Orthorhombic LaCrGa4 from first principles

The starting structure is that of LaCoAl4 (Pmma), with Co replaced by Cr, and Al replaced by Ga.

Method
VASP relaxed the atoms and the lattice in PBE, with PBE PAW potentials (Cr_pv, Ga_d, La), a 520 eV cutoff, Gaussian smearing of 0.1 eV and 4×6×4 k-points along the computed cell's own vectors. The spins are collinear and spin–orbit coupling is left out, so no moment has an orbital part. An atom's moment is the part within a sphere round it, so the atoms' moments needn't add up to the cell's. In a test, such moments on V to Ni lay typically 0.2 to 0.4 μB from measured ordered moments. In a test, a search of spin orders like the one below ended with antiparallel spins for three in four known antiferromagnets, and with parallel ones for seven in eight ferromagnets.

Computing times, on virtual CPUs of a shared Intel Xeon server
Method | k-points | Work | Runs | Total CPU time
PBE (VASP) | 4×6×4 | 1 cell of 12 atoms, relaxed | 7 | 8.6 h
A total includes any relaxation, mostly from another method's geometry, and further runs for band edges, spin states, other properties or references, whose cells and meshes can differ.

The PBE formation energy is against the pure elements, each relaxed by the same method, and has no fitted corrections. In a test on known compounds, such values lay typically 0.05 eV per atom from measured enthalpies, and over 0.18 in one case of ten. It doesn't show whether the crystal is stable against other compounds.

Structure
The crystal is orthorhombic, Pmma (No. 51), with a = 7.818 Å, b = 4.177 Å, c = 7.117 Å. These and the sites are of the conventional cell, and the computed one has 12 atoms.

Element | Site | Position | Spin moment in PBE (μB)
Cr | 2e | 3/4, 0, 0.2037 | 2.22
Ga | 2a | 0, 0, 0 | −0.04
Ga | 2f | 1/4, 1/2, 0.0400 | −0.01
Ga | 4j | 0.0658, 1/2, 0.6877 | −0.02
La | 2e | 1/4, 0, 0.3712 | 0.01

Results
Net spin moment of the 12-atom cell: PBE gives 4.62 μB
Formation energy: PBE gives −0.317 eV/atom
Volume: PBE gives 19.36 Å³ per atom

In PBE the state given has parallel spins, and no gap or one of under 0.1 eV. Its spins started with sizes of 3 μB on Cr. The crystal was first relaxed from a start with parallel spins, and two other patterns of signs were then tried at that geometry. The first state is the one given. The nearest other had antiparallel spins that cancel, and lay 49 meV per atom of Cr above it. An order that wasn't tried may lie lower. The relaxation kept the symmetry of the atoms and their starting spins. Any distortions of under 0.02 Å were then averaged out.